NiCu2Be (P4/mmm)

This crystal was modelled from NiCu2Zn (P4/mmm) by replacing Zn by Be.

How was it computed?
Quantum ESPRESSO relaxed the cell in PBE, with GBRV 1.5 ultrasoft PBE pseudopotentials, cutoffs of 45 Ry for the orbitals and 360 Ry for the density, and Gaussian smearing of 0.1 eV. A copy was also relaxed with the machine-learned potential MACE-MPA-0.

Computing times, on virtual CPUs of a shared server
Method | k-points | One run
PBE (Quantum ESPRESSO) | 10×10×9 | 2.2 min on 1 CPU
r2SCAN (VASP) | 10×10×9 | not given
MACE-MPA-0 | n/a | under 1 s on 1 CPU
One run is the wall time to compute the 4-atom cell from scratch, at fixed geometry with those k-points, plus any analysis of its bands, orbitals and charges, which differs between methods.

The density of states is a broadened average over interpolated bands, and can be 20% or more from the value at the Fermi level itself. The properties listed below are for a state with no moment on Ni. The Fermi velocity is from interpolated bands, which at times puts it 10 to 20% too low.

Where are the atoms?
The crystal is tetragonal (P4/mmm). Its primitive cell in extended XYZ format, in Å:
4
Lattice="2.431 0 2.431 2.431 0 -2.431 0 3.5982 0" pbc="T T T"
Ni 0 0 0
Cu 1.216 1.799 -1.216
Cu 1.216 1.799 1.216
Be 2.431 0 0

What does the calculation predict?
Property | PBE | MACE-MPA-0
Formation energy (eV/atom) | −0.094 | −0.090
Volume per atom (Å³) | 10.63 | 10.67
Bulk modulus (GPa) | n/a | 159
Density of states at E_F (states/eV per atom) | 0.28 | n/a
Mean Fermi velocity (10⁵ m/s) | 6.4 | n/a

It has no band gap in PBE.

What is known of its stability?
At 0 K, MACE-MPA-0 finds no imaginary vibration in a supercell of 32 atoms.